Relaxed structures: Sc4PSeS2

Biaxial strain was applied to Sc4PSeS2 in the (100) plane. Positive strain is tensile. Indices refer to the conventional cell of the ordered crystal (P2/m). On the hexagonal axes of the simpler crystal in which P and Se aren't told apart, (100) is of the type {0001}. The atoms and the rest of the lattice relaxed, so that the only stress is the imposed one.

Sc4PSeS2 (P2/m), relaxed in PBEsol (VASP):
{"group": "P2/m", "cell": {"a": 6.397, "b": 3.692, "c": 6.471, "beta": 109.28}, "sites": [["P", "1a", 0, 0, 0], ["S", "1e", 0.5, 0.5, 0], ["S", "1g", 0.5, 0, 0.5], ["Sc", "2m", 0.2615, 0, 0.7705], ["Sc", "2n", 0.2498, 0.5, 0.2357], ["Se", "1f", 0, 0.5, 0.5]]}

Sc4PSeS2 (P2/m), -2% biaxial strain in the (100) plane, relaxed in r2SCAN (VASP):
{"group": "P2/m", "cell": {"a": 6.422, "b": 3.667, "c": 6.568, "beta": 108.63}, "sites": [["P", "1a", 0, 0, 0], ["S", "1f", 0, 0.5, 0.5], ["S", "1g", 0.5, 0, 0.5], ["Sc", "2m", 0.2297, 0, 0.7405], ["Sc", "2n", 0.2349, 0.5, 0.2476], ["Se", "1e", 0.5, 0.5, 0]]}

Sc4PSeS2 (P2/m), -2% biaxial strain in the (100) plane, relaxed in PBEsol (VASP):
{"group": "P2/m", "cell": {"a": 6.341, "b": 3.619, "c": 6.497, "beta": 108.59}, "sites": [["P", "1a", 0, 0, 0], ["S", "1f", 0, 0.5, 0.5], ["S", "1g", 0.5, 0, 0.5], ["Sc", "2m", 0.2309, 0, 0.7383], ["Sc", "2n", 0.2371, 0.5, 0.2506], ["Se", "1e", 0.5, 0.5, 0]]}

Sc4PSeS2 (P2/m), -1% biaxial strain in the (100) plane, relaxed in r2SCAN (VASP):
{"group": "P2/m", "cell": {"a": 6.488, "b": 3.704, "c": 6.521, "beta": 108.96}, "sites": [["P", "1a", 0, 0, 0], ["S", "1f", 0, 0.5, 0.5], ["S", "1g", 0.5, 0, 0.5], ["Sc", "2m", 0.229, 0, 0.7405], ["Sc", "2n", 0.2342, 0.5, 0.2473], ["Se", "1e", 0.5, 0.5, 0]]}

Sc4PSeS2 (P2/m), -1% biaxial strain in the (100) plane, relaxed in PBEsol (VASP):
{"group": "P2/m", "cell": {"a": 6.406, "b": 3.656, "c": 6.446, "beta": 108.93}, "sites": [["P", "1a", 0, 0, 0], ["S", "1f", 0, 0.5, 0.5], ["S", "1g", 0.5, 0, 0.5], ["Sc", "2m", 0.2301, 0, 0.7384], ["Sc", "2n", 0.2363, 0.5, 0.2502], ["Se", "1e", 0.5, 0.5, 0]]}

Sc4PSeS2 (P2/m), +1% biaxial strain in the (100) plane, relaxed in r2SCAN (VASP):
{"group": "P2/m", "cell": {"a": 6.437, "b": 3.779, "c": 6.619, "beta": 109.66}, "sites": [["P", "1a", 0, 0, 0], ["S", "1e", 0.5, 0.5, 0], ["S", "1g", 0.5, 0, 0.5], ["Sc", "2m", 0.2593, 0, 0.7723], ["Sc", "2n", 0.2465, 0.5, 0.2331], ["Se", "1f", 0, 0.5, 0.5]]}

Sc4PSeS2 (P2/m), +1% biaxial strain in the (100) plane, relaxed in PBEsol (VASP):
{"group": "P2/m", "cell": {"a": 6.351, "b": 3.729, "c": 6.535, "beta": 109.64}, "sites": [["P", "1a", 0, 0, 0], ["S", "1e", 0.5, 0.5, 0], ["S", "1g", 0.5, 0, 0.5], ["Sc", "2m", 0.2612, 0, 0.7711], ["Sc", "2n", 0.2493, 0.5, 0.2351], ["Se", "1f", 0, 0.5, 0.5]]}

Sc4PSeS2 (P2/m), +2% biaxial strain in the (100) plane, relaxed in r2SCAN (VASP):
{"group": "P2/m", "cell": {"a": 6.399, "b": 3.816, "c": 6.684, "beta": 110.01}, "sites": [["P", "1a", 0, 0, 0], ["S", "1e", 0.5, 0.5, 0], ["S", "1g", 0.5, 0, 0.5], ["Sc", "2m", 0.259, 0, 0.7728], ["Sc", "2n", 0.2463, 0.5, 0.2326], ["Se", "1f", 0, 0.5, 0.5]]}

Sc4PSeS2 (P2/m), +2% biaxial strain in the (100) plane, relaxed in PBEsol (VASP):
{"group": "P2/m", "cell": {"a": 6.309, "b": 3.766, "c": 6.6, "beta": 110.01}, "sites": [["P", "1a", 0, 0, 0], ["S", "1e", 0.5, 0.5, 0], ["S", "1g", 0.5, 0, 0.5], ["Sc", "2m", 0.2609, 0, 0.7716], ["Sc", "2n", 0.2489, 0.5, 0.2345], ["Se", "1f", 0, 0.5, 0.5]]}

Sc4PSeS2 (P2/m), +2% biaxial strain in the (100) plane, other dimensions held, relaxed in r2SCAN (VASP):
{"group": "P2/m", "cell": {"a": 6.491, "b": 3.816, "c": 6.684, "beta": 109.66}, "sites": [["P", "1a", 0, 0, 0], ["S", "1e", 0.5, 0.5, 0], ["S", "1g", 0.5, 0, 0.5], ["Sc", "2m", 0.2587, 0, 0.7733], ["Sc", "2n", 0.2454, 0.5, 0.2318], ["Se", "1f", 0, 0.5, 0.5]]}

Sc4PSeS2 (P2/m), +2% biaxial strain in the (100) plane, other dimensions held, relaxed in PBEsol (VASP):
{"group": "P2/m", "cell": {"a": 6.411, "b": 3.766, "c": 6.6, "beta": 109.64}, "sites": [["P", "1a", 0, 0, 0], ["S", "1e", 0.5, 0.5, 0], ["S", "1g", 0.5, 0, 0.5], ["Sc", "2m", 0.2609, 0, 0.7723], ["Sc", "2n", 0.2482, 0.5, 0.2337], ["Se", "1f", 0, 0.5, 0.5]]}
